Relaxed structures: Sr3Sc4O9

In Sr3Sc4O9, one Sc atom in 8 (site 2 of 4) was replaced by Cd, La or Pb. All runs used one cell of 32 atoms, in which the atoms and the lattice relaxed.

Sr3Sc4O9 (R3), relaxed in PBEsol:
{"group": "R3", "cell": {"a": 5.637, "c": 23.501}, "sites": [["O", "9b", 0.0017, 0.4382, 0.4148], ["O", "9b", 0.0075, 0.5606, 0.8564], ["O", "9b", 0.1032, 0.7565, 0.3032], ["Sc", "3a", 0, 0, 0.1327], ["Sc", "3a", 0, 0, 0.2581], ["Sc", "3a", 0, 0, 0.5723], ["Sc", "3a", 0, 0, 0.6966], ["Sr", "3a", 0, 0, 0.4246], ["Sr", "3a", 0, 0, 0.831], ["Sr", "3a", 0, 0, 0]]}

Cd substituting for Sc (site 2 of 4) in Sr3Sc4O9 (R3), 1 in 8, spin-polarized, relaxed in r2SCAN:
32
Lattice="-2.8511 4.9383 0 2.8511 4.9383 0 0 -3.2922 -15.8214" pbc="T T T"
Sc 0 3.292 -15.093
Sr 0 0 -14.111
O -1.26 2.172 -13.862
O 1.6 2.761 -13.862
O -0.34 4.944 -13.862
Sc 0 6.584 -12.673
Sr 0 3.292 -11.954
O 1.29 1.196 -11.226
O -2.46 3.223 -11.226
O 1.17 5.458 -11.226
Sc 0 0 -10.18
Sc 0 6.584 -9.733
O 1.247 1.064 -8.549
O -2.553 3.327 -8.549
O 1.307 5.486 -8.549
Sr 0 3.292 -7.975
Sc 0 0 -7.21
Sr 0 6.584 -6.325
O -0.371 1.661 -6.012
O 1.598 3.786 -6.012
O -1.227 4.429 -6.012
Sc 0 3.292 -4.798
Sr 0 0 -4.067
O 0.996 2.104 -3.319
O -1.526 3.024 -3.319
O 0.531 4.748 -3.319
Cd 0 6.584 -2.236
Sc 0 3.292 -1.8
O 1.241 2.199 -0.526
O -1.568 2.764 -0.526
O 0.326 4.914 -0.526
Sr 0 0 -0.028

Cd substituting for Sc (site 2 of 4) in Sr3Sc4O9 (R3), 1 in 8, spin-polarized, relaxed in PBEsol:
32
Lattice="-2.8344 4.9094 0 2.8344 4.9094 0 0 -3.2729 -15.7506" pbc="T T T"
Sc 0 3.273 -15.033
Sr 0 0 -14.08
O -1.246 2.149 -13.798
O 1.597 2.756 -13.798
O -0.35 4.914 -13.798
Sc 0 6.546 -12.616
Sr 0 3.273 -11.909
O 1.278 1.202 -11.17
O -2.432 3.202 -11.17
O 1.155 5.415 -11.17
Sc 0 0 -10.135
Sc 0 6.546 -9.695
O 1.236 1.068 -8.506
O -2.528 3.305 -8.506
O 1.291 5.446 -8.506
Sr 0 3.273 -7.936
Sc 0 0 -7.18
Sr 0 6.546 -6.331
O -0.38 1.652 -5.984
O 1.594 3.755 -5.984
O -1.214 4.412 -5.984
Sc 0 3.273 -4.772
Sr 0 0 -4.056
O 0.975 2.082 -3.3
O -1.519 3.024 -3.3
O 0.544 4.713 -3.3
Cd 0 6.546 -2.233
Sc 0 3.273 -1.786
O 1.218 2.168 -0.515
O -1.566 2.771 -0.515
O 0.348 4.88 -0.515
Sr 0 0 -0.021

La substituting for Sc (site 2 of 4) in Sr3Sc4O9 (R3), 1 in 8, relaxed in r2SCAN:
32
Lattice="-2.8746 4.9789 0 2.8746 4.9789 0 0 -3.3193 -15.9388" pbc="T T T"
Sr 0 6.639 -15.921
Sc 0 3.319 -15.13
Sr 0 0 -14.261
O -1.271 2.185 -13.935
O 1.617 2.786 -13.935
O -0.347 4.987 -13.935
Sc 0 6.639 -12.755
Sr 0 3.319 -12.022
O 1.306 1.208 -11.297
O -2.482 3.245 -11.297
O 1.176 5.506 -11.297
Sc 0 0 -10.268
Sc 0 6.639 -9.826
O 1.265 1.061 -8.622
O -2.588 3.353 -8.622
O 1.323 5.544 -8.622
Sr 0 3.319 -8.011
Sc 0 0 -7.288
Sr 0 6.639 -6.548
O -0.403 1.689 -6.086
O 1.614 3.785 -6.086
O -1.21 4.484 -6.086
Sc 0 3.319 -4.795
Sr 0 0 -4.248
O 0.833 2.019 -3.307
O -1.543 3.248 -3.307
O 0.71 4.691 -3.307
La 0 6.639 -2.328
Sc 0 3.319 -1.741
O 1.273 2.229 -0.499
O -1.581 2.762 -0.499
O 0.308 4.967 -0.499

La substituting for Sc (site 2 of 4) in Sr3Sc4O9 (R3), 1 in 8, relaxed in PBEsol:
32
Lattice="-2.8564 4.9475 0 2.8564 4.9475 0 0 -3.2983 -15.8582" pbc="T T T"
Sr 0 6.597 -15.836
Sc 0 3.298 -15.055
Sr 0 0 -14.207
O -1.257 2.161 -13.865
O 1.614 2.779 -13.865
O -0.357 4.956 -13.865
Sc 0 6.597 -12.687
Sr 0 3.298 -11.965
O 1.292 1.212 -11.238
O -2.453 3.223 -11.238
O 1.161 5.46 -11.238
Sc 0 0 -10.215
Sc 0 6.597 -9.776
O 1.253 1.065 -8.576
O -2.561 3.33 -8.576
O 1.308 5.5 -8.576
Sr 0 3.298 -7.967
Sc 0 0 -7.251
Sr 0 6.597 -6.521
O -0.406 1.679 -6.054
O 1.606 3.756 -6.054
O -1.199 4.46 -6.054
Sc 0 3.298 -4.771
Sr 0 0 -4.226
O 0.828 2.003 -3.288
O -1.536 3.229 -3.288
O 0.707 4.663 -3.288
La 0 6.597 -2.31
Sc 0 3.298 -1.74
O 1.259 2.203 -0.497
O -1.578 2.756 -0.497
O 0.32 4.936 -0.497

Pb substituting for Sc (site 2 of 4) in Sr3Sc4O9 (R3), 1 in 8, spin-polarized, relaxed in r2SCAN:
32
Lattice="-2.8652 4.9626 0 2.8652 4.9626 0 0 -3.3084 -15.8881" pbc="T T T"
Sr 0 6.617 -15.883
Sc 0 3.308 -15.126
Sr 0 0 -14.184
O -1.263 2.181 -13.9
O 1.608 2.779 -13.9
O -0.345 4.966 -13.9
Sc 0 6.617 -12.724
Sr 0 3.308 -12
O 1.3 1.201 -11.263
O -2.475 3.236 -11.263
O 1.175 5.488 -11.263
Sc 0 0 -10.233
Sc 0 6.617 -9.789
O 1.257 1.065 -8.586
O -2.571 3.341 -8.586
O 1.314 5.519 -8.586
Sr 0 3.308 -8.008
Sc 0 0 -7.256
Sr 0 6.617 -6.464
O -0.388 1.676 -6.053
O 1.608 3.789 -6.053
O -1.22 4.46 -6.053
Sc 0 3.308 -4.822
Sr 0 0 -4.162
O 0.928 2.067 -3.327
O -1.539 3.126 -3.327
O 0.612 4.733 -3.327
Pb 0 6.617 -2.313
Sc 0 3.308 -1.736
O 1.227 2.195 -0.492
O -1.578 2.802 -0.492
O 0.351 4.928 -0.492

Pb substituting for Sc (site 2 of 4) in Sr3Sc4O9 (R3), 1 in 8, spin-polarized, relaxed in PBEsol (doubtful):
32
Lattice="-2.8489 4.9345 0 2.8489 4.9345 0 0 -3.2896 -15.8112" pbc="T T T"
Sr 0 6.579 -15.803
Sc 0 3.29 -15.056
Sr 0 0 -14.124
O -1.251 2.161 -13.832
O 1.602 2.771 -13.832
O -0.352 4.937 -13.832
Sc 0 6.579 -12.661
Sr 0 3.29 -11.947
O 1.288 1.205 -11.208
O -2.45 3.217 -11.208
O 1.162 5.448 -11.208
Sc 0 0 -10.184
Sc 0 6.579 -9.744
O 1.245 1.071 -8.543
O -2.544 3.32 -8.543
O 1.299 5.477 -8.543
Sr 0 3.29 -7.969
Sc 0 0 -7.222
Sr 0 6.579 -6.446
O -0.394 1.667 -6.025
O 1.603 3.76 -6.025
O -1.209 4.442 -6.025
Sc 0 3.29 -4.807
Sr 0 0 -4.137
O 0.915 2.055 -3.302
O -1.526 3.114 -3.302
O 0.611 4.699 -3.302
Pb 0 6.579 -2.287
Sc 0 3.29 -1.74
O 1.212 2.177 -0.488
O -1.57 2.796 -0.488
O 0.358 4.896 -0.488
